Relaxed structures: ZrSSe

In a sheet of ZrSSe, a fraction x of the Se atoms was replaced by Te. Every composition used one cell of 12 atoms with 4 of these sites, and the atoms and the in-plane lattice relaxed.

A sheet of Zr4S4TeSe3, relaxed in PBE (GPAW):
12
Lattice="7.5169 0 0 -3.7585 6.5098 0 0 0 16.063" pbc="T T F"
Te 0 0 6.249
Se 3.758 0.012 6.556
Se 1.889 3.249 6.556
Se 5.628 3.249 6.556
Zr 0 2.192 8.192
Zr 3.758 2.17 8.183
Zr -1.86 5.414 8.192
Zr 1.86 5.414 8.192
S 1.864 1.076 9.549
S 5.653 1.076 9.549
S 3.758 4.357 9.549
S 0 4.34 9.563

A sheet of Zr4S4Te3Se, relaxed in PBE (GPAW):
12
Lattice="7.592 0 0 -3.796 6.5748 0 0 0 16.129" pbc="T T F"
Te 3.807 0.007 6.351
Te 7.581 0.007 6.351
Te 5.694 3.274 6.351
Se 1.898 3.287 6.663
Zr 0.026 2.207 8.291
Zr 3.77 2.207 8.291
Zr 1.898 5.449 8.291
Zr -1.898 5.479 8.284
S 1.898 1.075 9.613
S 5.694 1.096 9.584
S -0.018 4.393 9.613
S 3.814 4.393 9.613
